Computed properties of MgAl2Se4 (Ima2)

This crystal was modelled from MgAl2Se4 (P-42m) by rearranging the Mg and Al atoms into a pattern of space group C2.

Method
VASP relaxed the cell in HSE06, with PBE PAW potentials (Mg, Al, Se), a 370 eV cutoff, Gaussian smearing of 0.02 eV, 25% exact exchange screened at 0.2 1/Å, and energies, forces and stresses corrected to twice the k-points along each axis by r2SCAN's change. A copy was also relaxed with r2SCAN (VASP).

Computing times, on virtual CPUs of a shared Intel Xeon server
Method | k-points | One run
HSE06 (VASP) | 3×3×3 | not given
r2SCAN (VASP) | 4×4×4 | not given
SCAN (GPAW) | 4×4×4 | 6.9 min on 4 CPUs
B1WC (VASP) | 3×3×3 | not given
One run is the wall time to compute the 14-atom cell from scratch, at fixed geometry with those k-points, plus any analysis of its bands, orbitals and charges, which differs between methods. Semilocal runs correct the energies, forces and stresses of HSE06 (VASP) for a coarse k-mesh, and a single run's time leaves them out.

Structure
The crystal is orthorhombic (Ima2). Its primitive cell in extended XYZ format, in Å:
14
Lattice="-5.6636 5.4747 0.0168 -5.6636 -5.4747 0.0168 5.6459 0 5.6468" pbc="T T T"
Mg -5.664 -5.4 0.017
Mg -2.841 -5.4 2.84
Al -5.664 -0.089 0.017
Al -2.841 -0.089 2.84
Al -5.582 -2.744 2.758
Al -0.1 -2.744 2.923
Se -4.162 -3.912 1.338
Se -4.255 1.391 1.432
Se -4.19 -1.466 4.259
Se 1.401 -1.466 4.314
Se -1.491 -1.466 1.421
Se -7.083 -1.466 1.366
Se -1.52 -3.912 4.342
Se -1.426 1.391 4.249

Properties
Band gap (eV): HSE06 gives 2.50, r2SCAN gives 2.10
Formation energy (eV/atom): HSE06 gives −1.095, r2SCAN gives −1.121
Volume per atom (Å³): HSE06 gives 25.09, r2SCAN gives 25.08

In HSE06 the gap is direct in this ordered cell; the valence edge is mainly Se p; the conduction edge is mainly Al s and Se s. Local-orbital LDA in the program SIESTA disagrees on the band gap, giving 1.42 eV. WC in the program GPAW disagrees on the band gap, giving 1.46 eV.

Stability
At 0 K, PBEsol in the program VASP finds no imaginary vibration at the zone centre. In HSE06 another ordering, of space group P-42m, lies 32 meV/atom lower.